Crystal record: ZrTi3Si4 (Pm)

The starting structure is that of TiSi (Pnma), with 1/4 of the Ti replaced by Zr in one ordered arrangement.

Structure relaxed by PBEsol in a DFT program. Also run on that structure: r2SCAN. Relaxed separately: the machine-learned potential PET-OMAD-S.

Computing times, on virtual CPUs of a shared Intel Xeon (Granite Rapids) server
Method | k-points | One run
PBEsol | 8×11×6 | 88 s on 2 CPUs
r2SCAN | 8×11×6 | 4 min on 1 CPU
PET-OMAD-S | n/a | under 1 s on 1 CPU
One run is the wall time to compute the 8-atom cell from scratch, at fixed geometry with those k-points, plus any analysis of its bands, orbitals and charges, which differs between methods.

The density of states is a broadened average over interpolated bands, and can be 20% or more from the value at the Fermi level itself.

The crystal is monoclinic (Pm). Its primitive cell in extended XYZ format, in Å:
8
Lattice="5.0552 0 0.0291 0 3.66 0 0.0382 0 6.5944" pbc="T T T"
Si 4.374 1.83 3.691
Si 0.742 0 3.046
Si 1.805 0 6.286
Si 3.261 1.83 0.222
Ti 1.903 1.83 4.476
Ti 4.444 0 5.462
Ti 0.646 1.83 1.16
Zr 3.199 0 2.151

Method | Formation energy (eV/atom) | Bulk modulus (GPa) | Density of states within 0.4 eV of E_F (states/eV per atom) | Shear modulus (GPa)
PBEsol | −0.874 | 154 | 0.39 | 101
PET-OMAD-S | −0.879 | 143 | n/a | 94
r2SCAN | n/a | n/a | 0.35 | n/a

At 0 K, PBEsol finds no imaginary vibration at the zone centre.